Relaxed structures: Ru2PtNi

In Ru2PtNi, every Pt atom was replaced by Rh or Ir. Each began in the structure of Ru2PtNi, and the atoms and the lattice relaxed within its symmetry.

Ru2IrNi (P3m1), relaxed in PBE (VASP):
{"group": "P3m1", "cell": {"a": 2.71, "c": 8.408}, "sites": [["Ir", "1c", "2/3", "1/3", 0.1287], ["Ni", "1a", 0, 0, 0.3783], ["Ru", "1a", 0, 0, 0.871], ["Ru", "1c", "2/3", "1/3", 0.622]]}
